Computed properties of CuInBr4 (I-4)

CuInBr4 was built from CuAlBr4 (I-4) by replacing Al by In.

How was it computed?
VASP relaxed the cell in r2SCAN, with PBE PAW potentials (Cu, Br, In_d), a 500 eV cutoff, Gaussian smearing of 0.02 eV. That geometry also served for the hybrid HSE06 (VASP).

Computing times, on virtual CPUs of a shared Intel Xeon server
Method | k-points | One run
r2SCAN (VASP) | 6×6×6 | 4.4 min on 4 CPUs
LAK (VASP) | 6×6×6 | 13 min on 2 CPUs
MS-PBEl (VASP) | 6×6×6 | 21 min on 1 CPU
SCAN0 (VASP) | 3×3×3 | 17 min on 2 CPUs
HSE06 (VASP) | 3×3×3 | 7.6 min on 2 CPUs
One run is the wall time to compute the 6-atom cell from scratch, at fixed geometry with those k-points, plus any analysis of its bands, orbitals and charges, which differs between methods. Semilocal runs correct the energies, forces and stresses of SCAN0 (VASP) and HSE06 (VASP) for a coarse k-mesh, and a single run's time leaves them out.

The formation energy's elemental references include the Br2 molecule. For the thermal conductivity, force constants were fitted to randomly displaced supercells, with k-meshes of their own, for the phonons' Boltzmann equation with three-phonon, four-phonon and isotope scattering. The crystal is perfect, ordered and at its 0 K volume, and conduction and scattering by electrons are left out. With r2SCAN or PBEsol, half of about 90 measured crystals came within a fifth and nine in ten within a factor of 2, not counting the softest and most anharmonic, for which no value is given. Heat that tunnels between modes is added, by Wigner's formula. Where no program gave Born charges under r2SCAN, PBEsol's were used, which in eleven tests changed a value by up to 4%. Where vibrations are sensitive to thermal motion, as here, PBEsol has typically come out a sixth too low. A learned potential lacks long-range dipole forces, and is typically 10 to 25% from DFT. The HSE06 k-mesh is coarse, which can put its gap about 0.05 eV off.

Where are the atoms?
The crystal is tetragonal (I-4). Its primitive cell in POSCAR format:
CuInBr4
1.0
-2.9076 2.9076 5.619
2.9076 -2.9076 5.619
2.9076 2.9076 -5.619
In Cu Br
1 1 4
Direct
0.25 0.75 0.5
0 0 0
0.8692 0.3642 0.9928
0.6358 0.6286 0.505
0.3714 0.8764 0.0072
0.1236 0.1308 0.495

What does the calculation predict?
Band gap (eV): r2SCAN gives 1.46, HSE06 gives 2.68
Formation energy (eV/atom): r2SCAN gives −0.903
Volume per atom (Å³): r2SCAN gives 31.67
Mean lattice thermal conductivity at 300 K (W/(m K)): r2SCAN gives 0.392

In r2SCAN the gap is direct; the valence edge is mainly Cu d; the conduction edge is mainly Br p and In s. The machine-learned potential PET-OMAD-S+D3(BJ) disagrees on the volume per atom, giving 27.35 Å³. SCAN0 typically makes a semiconductor's gap 0.7 eV too wide. The hybrid SCAN0 in the program VASP disagrees on the band gap, giving 3.53 eV.

What is known of its stability?
At 0 K, r2SCAN finds no imaginary vibration at the zone centre.